Relaxed structures: Ni3Sn

A uniaxial stress strained Ni3Sn along [0001]. Positive strain is tensile. The atoms and the rest of the lattice relaxed, so that the only stress is the imposed one.

Ni3Sn (P63/mmc), -2% uniaxial strain along [0001], relaxed in r2SCAN (VASP):
{"group": "P6_3/mmc", "cell": {"a": 5.282, "c": 4.126}, "sites": [["Ni", "6h", 0.159, 0.3181, 0.25], ["Sn", "2d", "1/3", "2/3", 0.75]]}

Ni3Sn (P63/mmc), -2% uniaxial strain along [0001], relaxed in PBEsol (VASP):
{"group": "P6_3/mmc", "cell": {"a": 5.264, "c": 4.109}, "sites": [["Ni", "6h", 0.1591, 0.3182, 0.25], ["Sn", "2d", "1/3", "2/3", 0.75]]}

Ni3Sn (P63/mmc), -1% uniaxial strain along [0001], relaxed in r2SCAN (VASP):
{"group": "P6_3/mmc", "cell": {"a": 5.266, "c": 4.168}, "sites": [["Ni", "6h", 0.1593, 0.3185, 0.25], ["Sn", "2d", "1/3", "2/3", 0.75]]}

Ni3Sn (P63/mmc), -1% uniaxial strain along [0001], relaxed in PBEsol (VASP):
{"group": "P6_3/mmc", "cell": {"a": 5.247, "c": 4.151}, "sites": [["Ni", "6h", 0.1593, 0.3187, 0.25], ["Sn", "2d", "1/3", "2/3", 0.75]]}

Ni3Sn (P63/mmc), +1% uniaxial strain along [0001], relaxed in r2SCAN (VASP):
{"group": "P6_3/mmc", "cell": {"a": 5.236, "c": 4.252}, "sites": [["Ni", "6h", 0.1597, 0.3195, 0.25], ["Sn", "2d", "1/3", "2/3", 0.75]]}

Ni3Sn (P63/mmc), +1% uniaxial strain along [0001], relaxed in PBEsol (VASP):
{"group": "P6_3/mmc", "cell": {"a": 5.217, "c": 4.235}, "sites": [["Ni", "6h", 0.1598, 0.3196, 0.25], ["Sn", "2d", "1/3", "2/3", 0.75]]}

Ni3Sn (P63/mmc), +2% uniaxial strain along [0001], relaxed in r2SCAN (VASP):
{"group": "P6_3/mmc", "cell": {"a": 5.222, "c": 4.295}, "sites": [["Ni", "6h", 0.16, 0.3199, 0.25], ["Sn", "2d", "1/3", "2/3", 0.75]]}

Ni3Sn (P63/mmc), +2% uniaxial strain along [0001], relaxed in PBEsol (VASP):
{"group": "P6_3/mmc", "cell": {"a": 5.203, "c": 4.277}, "sites": [["Ni", "6h", 0.16, 0.32, 0.25], ["Sn", "2d", "1/3", "2/3", 0.75]]}

Ni3Sn (P63/mmc), +2% uniaxial strain along [0001], other dimensions held, relaxed in r2SCAN (VASP):
{"group": "P6_3/mmc", "cell": {"a": 5.25, "c": 4.295}, "sites": [["Ni", "6h", 0.1598, 0.3195, 0.25], ["Sn", "2d", "1/3", "2/3", 0.75]]}

Ni3Sn (P63/mmc), +2% uniaxial strain along [0001], other dimensions held, relaxed in PBEsol (VASP):
{"group": "P6_3/mmc", "cell": {"a": 5.231, "c": 4.277}, "sites": [["Ni", "6h", 0.1598, 0.3196, 0.25], ["Sn", "2d", "1/3", "2/3", 0.75]]}
